Computed properties of La3InO6 (Cmc21)

The starting structure is that of Dy3GaO6 (Cmc2_1), with Dy replaced by La and Ga replaced by In.

How was it computed?
Quantum ESPRESSO relaxed the cell in PBE, with SPMS 1.0 norm-conserving PBE pseudopotentials, cutoffs of 80 Ry for the orbitals and 320 Ry for the density, and Gaussian smearing of 0.02 eV. That geometry also served for the hybrid HSE06@PBE (GPAW).

Computing times, on virtual CPUs of a shared server
Method | k-points | One run
PBE (Quantum ESPRESSO) | 3×3×4 | 7.3 min on 8 CPUs
HSE06@PBE (GPAW) | 2×2×2 | not given
One run is the wall time to compute the 20-atom cell from scratch, at fixed geometry with those k-points, plus any analysis of its bands, orbitals and charges, which differs between methods.

What does the calculation predict?
Property | PBE | HSE06@PBE
Band gap (eV) | 2.73 | 4.18
Formation energy (eV/atom) | −2.904 | n/a
Volume per atom (Å³) | 16.76 | n/a

In PBE the gap is indirect; the valence edge is mainly O p; the conduction edge is mainly O p and In s. mBJ in the program VASP has no result, as it failed a test of convergence.

What is known of its stability?
At 0 K, the machine-learned potential MACE-MPA-0 finds no imaginary vibration in a supercell of 40 atoms.

Where are the atoms?
The crystal is orthorhombic (Cmc21). Its primitive cell in extended XYZ format, in Å:
20
Lattice="4.7634 -5.991 0 4.7634 5.991 0 0 0 5.8719" pbc="T T T"
O 6.287 -2.822 1.077
O 3.24 2.822 4.013
O 3.24 -2.822 1.077
O 6.287 2.822 4.013
O 3.245 0.165 1.159
O 6.282 -0.165 4.095
O 6.282 0.165 1.159
O 3.245 -0.165 4.095
O 4.763 -5.605 0.939
O 4.763 5.605 3.875
O 4.763 -3.392 3.801
O 4.763 3.392 0.865
In 4.763 -3.753 5.828
In 4.763 3.753 2.892
La 1.868 1.277 2.744
La 7.658 -1.277 5.68
La 7.658 1.277 2.744
La 1.868 -1.277 5.68
La 4.763 -1.234 2.49
La 4.763 1.234 5.426